Cubic Tb3Fe2Cd from first principles

The starting structure is that of Zr3Cu2Zn (Fd-3m), with Zr replaced by Tb, Cu replaced by Fe, and Zn replaced by Cd.

VASP relaxed the atoms and the lattice in PBE, with PBE PAW potentials (Fe_pv, Cd, Tb_3), a 520 eV cutoff, Gaussian smearing of 0.1 eV and 4×4×4 k-points along the computed cell's own vectors. The spins are collinear and spin–orbit coupling is left out, so no moment has an orbital part. An atom's moment is the part within a sphere round it, so the atoms' moments needn't add up to the cell's. In a test, such moments on V to Ni lay typically 0.2 to 0.4 μB from measured ordered moments. In a test, a search of spin orders like the one below ended with antiparallel spins for three in four known antiferromagnets, and with parallel ones for seven in eight ferromagnets.

Computing times, on virtual CPUs of a shared Intel Xeon server
Method | k-points | Work | Runs | Total CPU time
PBE (VASP) | 4×4×4 | 1 cell of 24 atoms, relaxed | 4 | 4.4 h
A total includes any relaxation, mostly from another method's geometry, and further runs for band edges, spin states, other properties or references, whose cells and meshes can differ.

The 4f electrons of Tb are frozen in the core, as in Tb³⁺, so no computed moment includes theirs. By Hund's rules the free ion has 9 μB, from spin and orbit together, and a crystal's field can lower that. The PBE formation energy is against the pure elements, each relaxed by the same method, and has no fitted corrections. In a test on known compounds, such values lay typically 0.05 eV per atom from measured enthalpies, and over 0.18 in one case of ten.

Property | Method and value
Net spin moment of the 24-atom cell, without the 4f electrons of Tb | PBE gives 12.41 μB
Formation energy | PBE gives 0.053 eV/atom
Volume | PBE gives 22.54 Å³ per atom

In PBE the state given has parallel spins, and no gap or one of under 0.1 eV. Its spins started with sizes of 3 μB on Fe. The crystal was first relaxed from a start with parallel spins, and two other patterns of signs were then tried at that geometry. The first state is the one given. The nearest other had antiparallel spins that cancel, and lay 83 meV per atom of Fe above it. An order that wasn't tried may lie lower. The relaxation kept the symmetry of the atoms and their starting spins. Any distortions of under 0.02 Å were then averaged out.

As the formation energy is positive, the crystal is unstable against its elements in this method.

The crystal is cubic, Fd-3m (No. 227, origin choice 1), with a = 12.933 Å. These and the sites are of the conventional cell, and the computed one has 24 atoms.

Element | Site | Position | Spin moment in PBE, without the 4f electrons of Tb (μB)
Fe | 32e | 0.0686, 0.0686, 0.4314 | 2.24
Cd | 16d | 0.1250, 0.1250, 0.6250 | −0.07
Tb | 48f | 0, 0, 0.1978 | −0.32